Crystal record: Cs2RbVF7 (P4/mbm)

The starting structure is that of Cs3CrF7 (P4/mbm), with Cr replaced by V, and the Cs on one of its sites replaced by Rb.

VASP relaxed the atoms and the lattice in PBE+U, with PBE PAW potentials (F, V_pv, Rb_sv, Cs_sv), a 520 eV cutoff, Gaussian smearing of 0.05 eV, U = 3.25 eV on V d and 3×3×4 k-points along the computed cell's own vectors. r2SCAN was run once at that geometry, with no U, from the same starting spins. The spins are collinear and spin–orbit coupling is left out, so no moment has an orbital part. An atom's moment is the part within a sphere round it, so the atoms' moments needn't add up to the cell's. In a test, such moments on V to Ni lay typically 0.2 to 0.4 μB from measured ordered moments. In a test, a search of spin orders like the one below ended with antiparallel spins for three in four known antiferromagnets, and with parallel ones for seven in eight ferromagnets.

Computing times, on virtual CPUs of a shared Intel Xeon server
Method | k-points | Work | Runs | Total CPU time
PBE+U (VASP) | 3×3×4 | 1 cell of 22 atoms, relaxed | 4 | 2 h
r2SCAN (VASP) | 3×3×4 | 1 cell of 22 atoms, fixed geometry | 1 | 91 min
A total includes any relaxation, mostly from another method's geometry, and further runs for band edges, spin states, other properties or references, whose cells and meshes can differ.

A machine-learned potential finds that the relaxed structure, once disturbed, distorts and gains about 8 meV per atom or more. The PBE+U formation energy is against the pure elements, each relaxed by the same method but with no U on V. It includes the fitted corrections of Wang et al. (2021) that the Materials Project uses: −0.462 eV for each F and −1.700 eV for each V. In a test on known compounds, such values lay typically 0.05 eV per atom from measured enthalpies, and over 0.18 in one case of ten. It doesn't show whether the crystal is stable against other compounds.

The crystal is tetragonal, P4/mbm (No. 127), with a = 8.563 Å, c = 6.280 Å. These and the sites are of the conventional cell, and the computed one has 22 atoms.

Element | Site | Position | Spin moment in PBE+U (μB) | Spin moment in r2SCAN (μB)
F | 4g | 0.3430, 0.1570, 0 | 0.01 | 0.01
F | 8k | 0.1100, 0.3900, 0.2102 | −0.01 | −0.01
F | 2b | 0, 0, 1/2 | 0.00 | 0.00
V | 2d | 0, 1/2, 0 | 0.98 | 0.96
Rb | 2a | 0, 0, 0 | 0.00 | 0.00
Cs | 4h | 0.3068, 0.1932, 1/2 | 0.00 | 0.00

Net spin moment of the 22-atom cell: PBE+U gives 2.00 μB, r2SCAN gives 2.00 μB
Formation energy: PBE+U gives −3.122 eV/atom
Volume: PBE+U gives 20.93 Å³ per atom

In PBE+U the state given has parallel spins, and a gap at the computed k-points. Its spins started with sizes of 3 μB on V. The crystal was first relaxed from a start with parallel spins, and one other pattern of signs was then tried at that geometry. The first state is the one given. The other had antiparallel spins that cancel, and lay within 1 meV per atom of V of it, above or below. So small a difference leaves the true order open. The relaxation kept the symmetry of the atoms and their starting spins. Any distortions of under 0.02 Å were then averaged out.